Relaxed structures: Ge3Si5

One point defect at a time was put into strained Ge3Si5: Si vacancy (site 3 of 4); Cu interstitial. The perfect cell has 32 atoms. Its lattice was held, and the atoms relaxed.

Ge3Si5 (Amm2), under +1% of biaxial strain in the (100) plane ({110} on the underlying cubic axes), relaxed in PBEsol:
{"group": "Amm2", "cell": {"a": 3.885, "b": 7.875, "c": 11.125}, "sites": [["Ge", "2a", 0, 0, 0.7477], ["Ge", "4d", 0, 0.2469, 0.376], ["Si", "2a", 0, 0, 0.2478], ["Si", "2b", 0.5, 0, 0.1247], ["Si", "2b", 0.5, 0, 0.6218], ["Si", "4e", 0.5, 0.2499, 0.503]]}

A neutral Si vacancy (site 3 of 4) in Ge3Si5 (Amm2), under +1% of biaxial strain in the (100) plane ({110} on the underlying cubic axes), 32-atom cell, relaxed in PBEsol:
31
Lattice="-4.5503 -6.4279 0 -6.8153 0 7.7691 -6.8153 0 -7.7691" pbc="T T T"
Si -10.213 -4.831 -5.827
Si -7.99 -3.997 -5.827
Si -7.929 -1.622 -5.827
Si -5.688 -0.799 -5.827
Ge -11.363 -3.981 -3.892
Ge -9.079 -0.815 -3.837
Si -7.994 -4.014 -1.965
Si -5.669 -0.789 -1.957
Si -10.223 -4.826 -1.94
Si -12.484 -0.789 -1.928
Si -7.907 -1.639 -1.833
Ge -13.67 -4.903 0.028
Ge -6.879 -4.778 0.011
Ge -11.401 -3.983 -0.018
Ge -4.548 -3.981 0.008
Si -11.337 -1.577 0.023
Si -4.561 -1.559 -0.006
Ge -2.264 -0.815 -0.048
Ge -8.971 -0.964 0.318
Si -10.289 -4.782 1.942
Si -8.082 -3.99 1.942
Si -5.568 -0.686 1.942
Ge -8.971 -0.964 3.566
Ge -13.67 -4.903 3.857
Ge -6.879 -4.778 3.873
Ge -11.401 -3.983 3.903
Si -11.337 -1.577 3.862
Si -4.561 -1.559 3.89
Si -7.907 -1.639 5.717
Si -10.223 -4.826 5.825
Si -7.994 -4.014 5.85

A neutral Cu interstitial in Ge3Si5 (Amm2), under +1% of biaxial strain in the (100) plane ({110} on the underlying cubic axes), 32-atom cell, relaxed in PBEsol:
33
Lattice="-4.5503 -6.4279 0 -6.8153 0 7.7691 -6.8153 0 -7.7691" pbc="T T T"
Si -10.13 -4.827 -5.784
Si -7.937 -3.962 -5.796
Si -7.868 -1.6 -5.79
Si -5.632 -0.772 -5.794
Ge -11.336 -3.945 -3.913
Si -4.517 -1.541 -3.85
Ge -9.043 -0.798 -3.86
Ge -6.819 -4.777 -3.85
Si -10.195 -4.765 -1.963
Si -7.957 -3.953 -1.916
Si -7.877 -1.589 -1.915
Si -12.448 -0.772 -1.927
Si -5.642 -0.761 -1.914
Cu -9.187 -5.683 0.024
Ge -13.633 -4.773 0.024
Ge -6.777 -4.776 0.024
Ge -4.436 -4.035 0.024
Ge -11.334 -3.934 0.024
Si -4.512 -1.634 0.024
Si -11.334 -1.529 0.024
Ge -9.043 -0.793 0.024
Ge -2.216 -0.829 0.024
Si -10.195 -4.765 2.011
Si -7.957 -3.953 1.964
Si -7.877 -1.589 1.963
Si -5.642 -0.761 1.962
Ge -6.819 -4.777 3.897
Si -4.517 -1.541 3.898
Ge -9.043 -0.798 3.908
Ge -11.336 -3.945 3.961
Si -10.13 -4.827 5.832
Si -7.937 -3.962 5.844
Si -7.868 -1.6 5.838
